Relaxed structures: Ba2LaSbO6

Biaxial strain was applied to Ba2LaSbO6 in the (0001) plane. Positive strain is tensile. Indices refer to the conventional cell of the ordered crystal (R-3). The atoms and the rest of the lattice relaxed, so that the only stress is the imposed one.

Ba2LaSbO6 (R-3), relaxed in rSCAN (VASP):
{"group": "R-3", "cell": {"a": 6.127, "c": 14.819}, "sites": [["Ba", "6c", 0, 0, 0.2517], ["La", "3a", 0, 0, 0], ["O", "18f", 0.0308, 0.4668, 0.2442], ["Sb", "3b", 0, 0, 0.5]]}

Ba2LaSbO6 (R-3), -0.5% biaxial strain in the (0001) plane, relaxed in PBEsol (VASP):
{"group": "R-3", "cell": {"a": 6.084, "c": 14.809}, "sites": [["Ba", "6c", 0, 0, 0.2516], ["La", "3a", 0, 0, 0], ["O", "18f", 0.0285, 0.4603, 0.2446], ["Sb", "3b", 0, 0, 0.5]]}

Ba2LaSbO6 (R-3), -0.5% biaxial strain in the (0001) plane, relaxed in rSCAN (VASP):
{"group": "R-3", "cell": {"a": 6.096, "c": 14.898}, "sites": [["Ba", "6c", 0, 0, 0.2509], ["La", "3a", 0, 0, 0], ["O", "18f", 0.0298, 0.467, 0.2437], ["Sb", "3b", 0, 0, 0.5]]}

Ba2LaSbO6 (R-3), -1% biaxial strain in the (0001) plane, relaxed in PBEsol (VASP):
{"group": "R-3", "cell": {"a": 6.053, "c": 14.896}, "sites": [["Ba", "6c", 0, 0, 0.2506], ["La", "3a", 0, 0, 0], ["O", "18f", 0.0274, 0.5669, 0.2442], ["Sb", "3b", 0, 0, 0.5]]}

Ba2LaSbO6 (R-3), -1% biaxial strain in the (0001) plane, relaxed in rSCAN (VASP):
{"group": "R-3", "cell": {"a": 6.065, "c": 14.983}, "sites": [["Ba", "6c", 0, 0, 0.25], ["La", "3a", 0, 0, 0], ["O", "18f", 0.0286, 0.4672, 0.2433], ["Sb", "3b", 0, 0, 0.5]]}

Ba2LaSbO6 (R-3), -1.5% biaxial strain in the (0001) plane, relaxed in PBEsol (VASP):
{"group": "R-3", "cell": {"a": 6.023, "c": 14.988}, "sites": [["Ba", "6c", 0, 0, 0.2495], ["La", "3a", 0, 0, 0], ["O", "18f", 0.0261, 0.5653, 0.2436], ["Sb", "3b", 0, 0, 0.5]]}

Ba2LaSbO6 (R-3), -1.5% biaxial strain in the (0001) plane, relaxed in rSCAN (VASP):
{"group": "R-3", "cell": {"a": 6.035, "c": 15.077}, "sites": [["Ba", "6c", 0, 0, 0.2489], ["La", "3a", 0, 0, 0], ["O", "18f", 0.0273, 0.4681, 0.2428], ["Sb", "3b", 0, 0, 0.5]]}

Ba2LaSbO6 (R-3), -1.5% biaxial strain in the (0001) plane, other dimensions held, relaxed in PBEsol (VASP):
{"group": "R-3", "cell": {"a": 6.023, "c": 14.729}, "sites": [["Ba", "6c", 0, 0, 0.251], ["La", "3a", 0, 0, 0], ["O", "18f", 0.0277, 0.4586, 0.2446], ["Sb", "3b", 0, 0, 0.5]]}

Ba2LaSbO6 (R-3), -1.5% biaxial strain in the (0001) plane, other dimensions held, relaxed in rSCAN (VASP):
{"group": "R-3", "cell": {"a": 6.035, "c": 14.82}, "sites": [["Ba", "6c", 0, 0, 0.2504], ["La", "3a", 0, 0, 0], ["O", "18f", 0.0289, 0.4651, 0.2437], ["Sb", "3b", 0, 0, 0.5]]}
